Relaxed structures from a DFT study of interstitial P in ZnInGaO4 (R3m)

They can include metastable forms and reference structures, such as a clean host or a free molecule. Learned potentials proposed many of the starting structures, and made any amorphous part.

A periodic cell (Ga9In9O36PZn9, net moment 1 μB), relaxed in DD-RSH-CAM:
64
Lattice="-4.966 -8.6013 0 4.966 -8.6013 0 -1.6553 -4.7785 8.5883" pbc="T T T"
O -1.632 -6.673 0.537
O 0.069 -15.4 0.587
O 1.865 -12.377 0.605
O -3.318 -9.502 0.589
O 0.035 -9.453 0.588
O 3.318 -9.517 0.568
O 1.643 -6.692 0.577
O -0.064 -3.796 0.601
O -2.223 -12.332 0.725
O 1.662 -14.308 2.396
O -0.056 -11.461 2.444
Ga 0.017 -15.264 2.518
O -1.648 -14.288 2.488
Ga 1.663 -12.402 2.514
Ga -3.324 -9.522 2.545
Ga -0.001 -9.532 2.546
O -1.654 -8.589 2.51
O 1.659 -8.572 2.514
Ga -1.649 -6.659 2.481
Ga 1.668 -6.661 2.547
O 0.026 -5.697 2.504
Ga -0.014 -3.777 2.544
O -0.015 -17.194 2.584
Ga -1.725 -12.377 2.614
O -3.372 -11.396 2.649
O 3.32 -11.399 2.616
Ga 3.3 -9.514 2.57
O 0.047 -15.215 4.407
O 1.618 -12.449 4.398
O -1.68 -6.639 4.395
O -1.717 -18.084 4.538
O -3.304 -15.296 4.5
O -4.963 -12.407 4.491
O -1.688 -12.388 4.501
O -3.302 -9.527 4.492
O 0.023 -9.529 4.488
In 3.31 -11.461 5.442
In 0.028 -17.163 5.456
In -1.638 -14.285 5.492
In 1.654 -14.301 5.513
In -0.03 -11.474 5.491
In -1.681 -8.561 5.469
In -0.02 -5.692 5.479
In -3.334 -11.429 5.596
In 1.611 -8.562 5.655
O -1.337 -16.04 6.533
O 1.641 -10.829 6.516
O -0.21 -7.506 6.54
O -3.318 -13.362 6.578
O -0.001 -13.35 6.581
O -4.986 -10.472 6.581
O -1.652 -10.471 6.581
O -3.292 -7.595 6.55
O -1.663 -4.761 6.553
P -2.832 -17.325 8.144
Zn 1.703 -11.025 8.434
Zn -1.108 -15.948 8.487
Zn -3.234 -7.574 8.502
Zn -0.318 -7.452 8.46
Zn -1.632 -4.812 8.514
Zn -0.006 -19.065 8.577
Zn -3.307 -13.356 8.554
Zn 0.009 -13.333 8.554
Zn -1.644 -10.473 8.565

A periodic cell (Ga9In9O36PZn9, charge -1), relaxed in DD-RSH-CAM:
64
Lattice="-4.966 -8.6013 0 4.966 -8.6013 0 -1.6553 -4.7785 8.5883" pbc="T T T"
O -1.61 -6.662 0.522
O 0.104 -15.454 0.589
O 1.808 -12.344 0.582
O -3.306 -9.501 0.596
O 3.333 -9.527 0.567
O 0.055 -9.407 0.595
O 1.688 -6.7 0.564
O -0.096 -3.78 0.595
O -2.369 -12.349 0.874
O 1.675 -14.306 2.362
Ga 0.028 -15.269 2.499
Ga 1.641 -12.397 2.481
O -0.072 -11.434 2.491
O -1.655 -8.575 2.509
O 1.677 -8.57 2.504
Ga 1.692 -6.664 2.535
Ga -1.636 -6.649 2.465
O 0.045 -5.693 2.482
Ga -0.017 -3.77 2.529
O -0.014 -17.199 2.603
O -1.627 -14.301 2.553
Ga -1.751 -12.364 2.631
O 3.306 -11.404 2.62
Ga -3.325 -9.507 2.551
Ga 0.01 -9.507 2.553
Ga 3.303 -9.517 2.575
O -3.421 -11.354 2.743
O 0.084 -15.221 4.389
O 1.61 -12.485 4.359
O -1.665 -6.635 4.379
O -1.703 -18.093 4.53
O -3.313 -15.302 4.497
O -4.972 -12.434 4.486
O -1.699 -12.388 4.508
O -3.276 -9.5 4.506
O 0.029 -9.505 4.491
In 0.04 -17.168 5.443
In 3.318 -11.477 5.393
In -1.634 -14.305 5.455
In 1.666 -14.306 5.499
In -0.023 -11.472 5.453
In -1.659 -8.555 5.476
In -0.006 -5.707 5.476
In -3.336 -11.423 5.591
In 1.644 -8.578 5.768
O 1.658 -10.854 6.425
O -1.352 -16.068 6.474
O -1.661 -4.775 6.547
O -3.312 -13.356 6.575
O 0 -13.363 6.561
O -4.976 -10.48 6.58
O -1.641 -10.479 6.581
O -3.281 -7.587 6.55
O -0.217 -7.495 6.558
P -2.906 -17.37 8.31
Zn 1.76 -10.976 8.377
Zn -1.262 -15.936 8.457
Zn 0.033 -13.329 8.538
Zn -3.279 -7.576 8.495
Zn -0.306 -7.453 8.471
Zn -1.627 -4.83 8.5
Zn -0.016 -19.059 8.582
Zn -3.296 -13.352 8.55
Zn -1.597 -10.467 8.57

A periodic cell (Ga9In9O36PZn9, charge +2, net moment 1 μB), relaxed in DD-RSH-CAM:
64
Lattice="-4.966 -8.6013 0 4.966 -8.6013 0 -1.6553 -4.7785 8.5883" pbc="T T T"
Zn -1.608 -14.276 0.004
O 3.25 -9.594 0.05
Zn 1.4 -8.369 0.342
Zn -1.568 -3.198 0.354
O -1.581 -12.376 0.55
O 0.012 -15.33 0.563
O 1.657 -12.571 0.636
O -3.344 -9.542 0.556
O -0.129 -9.481 0.62
O -1.628 -6.676 0.558
O 1.675 -6.549 0.602
O 0.152 -3.853 0.629
O -0.098 -17.273 2.441
O 3.336 -11.401 2.389
O 1.724 -8.609 2.374
Ga -0.022 -15.333 2.485
O -1.63 -14.3 2.54
Ga -1.603 -12.393 2.498
Ga 1.634 -12.413 2.526
O 0.023 -11.432 2.506
Ga -3.334 -9.542 2.511
Ga -0.042 -9.544 2.535
Ga -1.613 -6.707 2.477
O 0.006 -5.715 2.545
O -3.238 -11.435 2.593
O -1.697 -8.598 2.565
Ga 1.672 -6.621 2.564
Ga 0.094 -3.816 2.596
O 1.671 -14.361 2.673
Ga 3.282 -9.569 2.76
O -0.013 -15.35 4.435
O 1.675 -12.311 4.437
O 0.085 -9.506 4.435
O -1.559 -6.752 4.45
O -3.331 -15.345 4.456
O -4.959 -12.377 4.485
O -1.542 -12.434 4.527
O -3.328 -9.461 4.523
O -1.714 -18.195 4.58
In 1.76 -14.287 5.048
In -1.703 -14.37 5.404
In -1.576 -8.62 5.431
In -0.05 -17.234 5.511
In -3.28 -11.45 5.527
In 0.033 -11.371 5.466
In 0.025 -5.725 5.534
In 3.332 -11.476 5.646
In 1.637 -8.591 5.66
O -1.665 -16.229 6.543
O -3.271 -13.379 6.544
O -1.668 -4.81 6.478
O 0.222 -13.714 6.645
O -4.931 -10.489 6.597
O -1.626 -10.469 6.551
O 1.627 -10.544 6.622
O -0.039 -7.641 6.591
O 1.484 -15.925 6.684
P 0.583 -14.955 7.564
Zn -3.385 -13.358 8.524
Zn -1.638 -10.483 8.535
Zn -1.605 -4.768 8.45
Zn -4.888 -16.22 8.563
Zn -1.56 -16.175 8.556
Zn -4.966 -10.587 8.55

A periodic cell (Ga9In9O36PZn9, charge +4, net moment 1 μB), relaxed in HSE06:
64
Lattice="-4.966 -8.6013 0 4.966 -8.6013 0 -1.6553 -4.7785 8.5883" pbc="T T T"
Zn -0.084 -11.451 0
Zn 3.255 -5.67 0
O 3.285 -9.543 0.198
Zn -4.718 -8.492 0.236
Zn 1.37 -8.437 0.213
Zn -1.626 -3.135 0.236
O -0.022 -15.237 0.516
O 1.597 -12.431 0.516
O -0.094 -9.556 0.549
O -1.658 -6.688 0.503
O 1.608 -6.608 0.548
O -1.713 -12.391 0.58
O -3.259 -9.612 0.619
O 0.073 -3.839 0.618
O 1.7 -8.626 2.343
O -0.093 -17.245 2.372
Ga -0.121 -15.3 2.43
Ga 1.603 -12.312 2.431
O 3.302 -11.364 2.372
Ga -1.601 -6.72 2.399
O -1.703 -14.304 2.499
O 1.621 -14.314 2.521
Ga -1.685 -12.406 2.534
O -0.05 -11.44 2.499
Ga -0.034 -9.55 2.517
Ga 1.634 -6.662 2.516
Ga -3.318 -9.559 2.59
O -1.677 -8.6 2.569
O -0.01 -5.713 2.568
Ga 0 -3.813 2.59
O -3.328 -11.457 2.778
Ga 3.272 -9.533 2.77
O -3.319 -15.377 4.435
O -0.114 -15.374 4.405
O 1.673 -12.282 4.405
O 0.072 -9.505 4.436
O -1.62 -6.708 4.418
O -1.7 -18.131 4.592
In 1.605 -14.305 4.644
O -1.553 -12.482 4.559
O -3.38 -9.397 4.559
O -0.172 -3.84 4.56
In -1.598 -8.604 5.425
In 0.033 -5.779 5.426
In -1.742 -14.379 5.476
In -3.332 -11.455 5.497
In -0.004 -11.37 5.475
In -0.068 -17.19 5.625
In 3.268 -11.414 5.626
In 1.623 -8.58 5.657
O -3.361 -13.385 6.533
O -1.674 -10.463 6.531
O -1.655 -16.187 6.622
O -4.972 -10.506 6.599
O 1.605 -10.539 6.621
O -0.075 -7.6 6.572
O 0.374 -13.595 6.73
O 1.637 -15.794 6.767
O 2.91 -13.589 6.769
P 1.635 -14.323 7.262
Zn -3.352 -13.386 8.497
Zn -4.969 -10.511 8.544
Zn -1.671 -10.473 8.496
Zn -0.007 -7.642 8.529

A periodic cell (Ga9In9O36PZn9, charge +4, net moment 1 μB), relaxed in DD-RSH-CAM:
64
Lattice="-4.966 -8.6013 0 4.966 -8.6013 0 -1.6553 -4.7785 8.5883" pbc="T T T"
O 3.285 -9.543 0.18
Zn 1.399 -8.453 0.235
Zn -4.748 -8.502 0.257
Zn -1.633 -3.105 0.258
O -0.023 -15.236 0.536
O 1.596 -12.431 0.537
O -1.663 -6.685 0.514
O -1.71 -12.392 0.583
O -3.266 -9.604 0.628
O -0.091 -9.554 0.563
O 1.608 -6.612 0.562
O 0.063 -3.837 0.628
O 1.702 -8.626 2.345
O -0.099 -17.243 2.379
Ga -0.123 -15.296 2.437
Ga 1.599 -12.313 2.437
O 3.298 -11.36 2.379
Ga -1.599 -6.721 2.401
O -1.703 -14.302 2.507
O 1.622 -14.315 2.534
Ga -1.685 -12.406 2.53
O -0.052 -11.441 2.508
Ga -0.036 -9.552 2.515
Ga 1.634 -6.659 2.515
Ga -3.315 -9.562 2.589
O -1.677 -8.599 2.565
O -0.011 -5.714 2.565
Ga 0.003 -3.814 2.589
O -3.326 -11.458 2.753
Ga 3.27 -9.532 2.775
O -3.321 -15.378 4.431
O -0.105 -15.368 4.405
O 1.671 -12.293 4.405
O 0.072 -9.503 4.431
O -1.62 -6.708 4.419
O -1.702 -18.13 4.588
In 1.612 -14.309 4.645
O -1.557 -12.48 4.562
O -3.376 -9.401 4.556
O -0.167 -3.842 4.557
In -1.592 -8.606 5.413
In 0.037 -5.784 5.413
In -1.747 -14.383 5.457
In -3.329 -11.456 5.514
In -0.003 -11.363 5.457
In -0.072 -17.194 5.604
In 3.269 -11.408 5.605
In 1.625 -8.581 5.648
O -3.361 -13.393 6.522
O -1.667 -10.459 6.522
O -1.655 -16.189 6.604
O -4.978 -10.503 6.589
O 1.607 -10.539 6.604
O -0.068 -7.604 6.559
O 0.387 -13.602 6.733
O 1.636 -15.781 6.769
O 2.898 -13.595 6.771
P 1.636 -14.324 7.251
Zn -0.008 -19.108 8.545
Zn -3.351 -13.389 8.504
Zn -1.667 -10.472 8.504
Zn -0.009 -7.64 8.536
Zn -1.735 -16.228 8.584
Zn 1.599 -10.452 8.584
